Crystal record: SrCu2GeS2Se2 (C2)

SrCu2GeS2Se2 was modelled from SrAg2GeS2Se2 (C2) by replacing Ag by Cu.

How was it computed?
r2SCAN: meta-GGA DFT, gave the structure
HSE06: hybrid DFT, relaxed for itself
PBEsol: plane-wave DFT, relaxed for itself

Computing times, on virtual CPUs of a shared AMD EPYC server
Method | k-points | One run
r2SCAN | 7×7×7 | 3.9 min on 1 CPU
PBEsol | 7×7×7 | 2.3 min on 1 CPU
r2SCAN+rVV10 | 7×7×7 | 2.2 min on 1 CPU
HSE06 | 7×7×7 | 1.9 min on 8 CPUs
One run is the wall time to compute the 8-atom cell from scratch, at fixed geometry with those k-points, plus any analysis of its bands, orbitals and charges, which differs between methods.

The formation energy's elemental references include the S8 molecule.

Where are the atoms?
The crystal is monoclinic (C2). Its primitive cell in POSCAR format:
SrCu2GeS2Se2
1.0
5.2655 -3.1495 -0.1014
5.2655 3.1495 -0.1014
-4.866 0 5.5504
S Ge Se Sr Cu
2 1 2 1 2
Direct
0.8795 0.46 0.4961
0.54 0.1205 0.5039
0.4969 0.5031 0.5
0.432 0.9052 0.8408
0.0948 0.568 0.1592
0.9849 0.0151 0
0.2398 0.1533 0.61
0.8467 0.7602 0.39

Ge has 2 S at 2.25 and 2 Se at 2.37 Å.

What does the calculation predict?
Property | r2SCAN | HSE06 | PBEsol
Band gap (eV) | 1.16 | 1.99 | 0.78
Formation energy (eV/atom) | −0.858 | −0.868 | −0.737
Volume per atom (Å³) | 22.62 | 22.94 | 21.53
Harmonic-mean electron mass (m_e) | 0.442 | 0.407 | n/a
Harmonic-mean hole mass (m_e) | n/a | 0.87 | n/a

In r2SCAN the gap is direct; the valence edge is mainly Cu d and S p. r2SCAN+rVV10 in a DFT program disagrees on the harmonic-mean hole mass, giving 1.11 m_e.

What is known of its stability?
At 0 K, r2SCAN finds no imaginary vibration at the zone centre, though PBEsol finds a vibration that is very soft or unstable.